Relaxed structures: WSSe

Biaxial strain was applied to WSSe in the (0001) plane. Positive strain is tensile. The atoms and the rest of the lattice relaxed, so that the only stress is the imposed one.

WSSe (P63mc), -1% biaxial strain in the (0001) plane, relaxed in r2SCAN+D3(BJ) (VASP):
{"group": "P6_3mc", "cell": {"a": 3.2, "c": 12.761}, "sites": [["S", "2b", "1/3", "2/3", 0.6249], ["Se", "2b", "1/3", "2/3", 0.8797], ["W", "2b", "1/3", "2/3", 0.2454]]}

WSSe (P63mc), -1% biaxial strain in the (0001) plane, relaxed in rev-vdW-DF2 (VASP):
{"group": "P6_3mc", "cell": {"a": 3.203, "c": 12.774}, "sites": [["S", "2b", "1/3", "2/3", 0.6236], ["Se", "2b", "1/3", "2/3", 0.8812], ["W", "2b", "1/3", "2/3", 0.2453]]}

WSSe (P63mc), +1% biaxial strain in the (0001) plane, relaxed in r2SCAN+D3(BJ) (VASP):
{"group": "P6_3mc", "cell": {"a": 3.265, "c": 12.662}, "sites": [["S", "2b", "1/3", "2/3", 0.6257], ["Se", "2b", "1/3", "2/3", 0.8789], ["W", "2b", "1/3", "2/3", 0.2454]]}

WSSe (P63mc), +1% biaxial strain in the (0001) plane, relaxed in rev-vdW-DF2 (VASP):
{"group": "P6_3mc", "cell": {"a": 3.267, "c": 12.667}, "sites": [["S", "2b", "1/3", "2/3", 0.6244], ["Se", "2b", "1/3", "2/3", 0.8804], ["W", "2b", "1/3", "2/3", 0.2452]]}

WSSe (P63mc), +2% biaxial strain in the (0001) plane, relaxed in r2SCAN+D3(BJ) (VASP):
{"group": "P6_3mc", "cell": {"a": 3.297, "c": 12.614}, "sites": [["S", "2b", "1/3", "2/3", 0.6261], ["Se", "2b", "1/3", "2/3", 0.8785], ["W", "2b", "1/3", "2/3", 0.2454]]}

WSSe (P63mc), +2% biaxial strain in the (0001) plane, relaxed in rev-vdW-DF2 (VASP):
{"group": "P6_3mc", "cell": {"a": 3.3, "c": 12.614}, "sites": [["S", "2b", "1/3", "2/3", 0.6248], ["Se", "2b", "1/3", "2/3", 0.88], ["W", "2b", "1/3", "2/3", 0.2452]]}

WSSe (P63mc), +2% biaxial strain in the (0001) plane, other dimensions held, relaxed in r2SCAN+D3(BJ) (VASP):
{"group": "P6_3mc", "cell": {"a": 3.297, "c": 12.708}, "sites": [["S", "2b", "1/3", "2/3", 0.6269], ["Se", "2b", "1/3", "2/3", 0.8776], ["W", "2b", "1/3", "2/3", 0.2455]]}

WSSe (P63mc), +2% biaxial strain in the (0001) plane, other dimensions held, relaxed in rev-vdW-DF2 (VASP):
{"group": "P6_3mc", "cell": {"a": 3.3, "c": 12.719}, "sites": [["S", "2b", "1/3", "2/3", 0.6257], ["Se", "2b", "1/3", "2/3", 0.879], ["W", "2b", "1/3", "2/3", 0.2453]]}
